Relaxed structures: VTiMo2N4

The amount of O in VTiMo2N4 was varied, by putting it in place of one N atom (next to 3 Mo and 3 V) in cells of 32 and 8 atoms. In each cell the atoms and the lattice relaxed.

VTiMo2N4 (P-3m1), relaxed in PBEsol:
{"group": "P-3m1", "cell": {"a": 2.816, "c": 10.934}, "sites": [["Mo", "2c", 0, 0, 0.2465], ["N", "2d", "1/3", "2/3", 0.6282], ["N", "2d", "1/3", "2/3", 0.88], ["Ti", "1b", 0, 0, 0.5], ["V", "1a", 0, 0, 0]]}

O substituting for N (next to 3 Mo and 3 V) in VTiMo2N4 (P-3m1), 6.25% O, relaxed in PBEsol:
{"group": "P3m1", "cell": {"a": 5.634, "c": 10.964}, "sites": [["Mo", "1b", "1/3", "2/3", 0.2465], ["Mo", "1b", "1/3", "2/3", 0.7528], ["Mo", "3d", 0.3316, 0.1658, 0.2468], ["Mo", "3d", 0.3362, 0.1681, 0.7519], ["N", "1a", 0, 0, 0.6288], ["N", "1c", "2/3", "1/3", 0.1221], ["N", "1c", "2/3", "1/3", 0.3711], ["N", "3d", 0.1668, 0.3336, 0.1198], ["N", "3d", 0.1668, 0.3337, 0.3714], ["N", "3d", 0.5004, 0.0007, 0.8796], ["N", "3d", 0.5007, 0.0015, 0.627], ["O", "1a", 0, 0, 0.8865], ["Ti", "1b", "1/3", "2/3", 0.5001], ["Ti", "3d", 0.334, 0.167, 0.4996], ["V", "1b", "1/3", "2/3", 0.9993], ["V", "3d", 0.3551, 0.1776, 0.0016]]}

O substituting for N (next to 3 Mo and 3 V) in VTiMo2N4 (P-3m1), 25% O, relaxed in PBEsol:
8
Lattice="1.4026 -2.4294 0 1.4026 2.4294 0 0 0 11.1539" pbc="T T T"
V 0 0 0.092
N 1.403 -0.81 1.358
Mo 0 0 2.769
N 1.403 -0.81 4.136
Ti 0 0 5.553
N 1.403 0.81 6.949
Mo 0 0 8.297
O 1.403 0.81 9.884
